Relaxed structures: InGa3N4

The amount of C in InGa3N4 was varied, by putting it in place of one N atom (site 4 of 4) in cells of 32 and 16 atoms. In each cell the atoms and the lattice relaxed.

InGa3N4 (Pc), relaxed in PBE (VASP):
{"group": "Pc", "cell": {"a": 6.323, "b": 5.734, "c": 6.298, "beta": 116.68}, "sites": [["Ga", "2a", 0.2425, 0.0801, 0.7511], ["Ga", "2a", 0.7556, 0.0828, 0.2507], ["Ga", "2a", 0.9991, 0.4161, 0.998], ["In", "2a", 0.4985, 0.4094, 0.5022], ["N", "2a", 0.1712, 0.4069, 0.7972], ["N", "2a", 0.4324, 0.0545, 0.5721], ["N", "2a", 0.7136, 0.4044, 0.3197], ["N", "2a", 0.9371, 0.0868, 0.0592]]}

C substituting for N (site 4 of 4) in InGa3N4 (Pc), 6.25% C, spin-polarized, relaxed in PBE (VASP):
32
Lattice="3.4827 -0.0004 5.6324 -2.8612 5.7308 5.6235 -2.879 -5.7512 5.6352" pbc="T T T"
N 1.118 0.329 3.199
Ga -0.594 0.459 4.223
N -1.207 -3.417 4.494
N -1.206 2.34 4.484
Ga -2.867 -3.36 5.622
In 0.298 -2.344 5.642
N 2.937 0.505 5.966
C -0.338 -0.314 6.051
Ga -2.048 -0.48 7.039
Ga 1.229 0.472 7.024
Ga -2.033 5.264 7.033
N -2.672 -2.354 7.322
N -2.633 3.391 7.302
N 0.745 -3.432 7.436
N 0.75 2.322 7.438
In -1.144 -3.389 8.444
Ga 2.046 -2.391 8.44
In -1.141 2.319 8.446
N 1.478 -0.501 8.786
N -1.784 0.3 8.873
Ga -0.227 -0.481 9.86
Ga -3.49 0.44 9.866
Ga -0.222 5.256 9.852
N -0.691 -2.333 10.246
N -0.675 3.4 10.23
Ga 0.615 2.367 11.249
In -2.575 -2.376 11.269
N 0.013 0.49 11.6
N -3.2 -0.344 11.668
Ga -1.665 0.453 12.673
Ga -0.83 -2.393 14.071
N -1.402 -0.51 14.417

C substituting for N (site 4 of 4) in InGa3N4 (Pc), 12.5% C, spin-polarized, relaxed in PBE (VASP):
16
Lattice="0.0182 5.7345 -0.0106 -2.8676 -0.0193 5.6428 6.3775 0.02 0.0184" pbc="T T T"
In 3.196 3.389 0.01
N 5.807 0.521 0.355
C 2.573 5.442 0.412
Ga 4.107 0.474 1.42
Ga 0.845 5.254 1.402
N 0.222 3.385 1.689
N 3.648 2.338 1.821
In 1.747 2.343 2.819
Ga 4.948 3.372 2.83
N 1.117 0.315 3.229
N 4.387 5.26 3.172
Ga -0.602 0.442 4.242
Ga 2.678 5.266 4.242
N -1.192 2.335 4.498
N 2.222 3.404 4.62
Ga -2.856 2.361 5.631
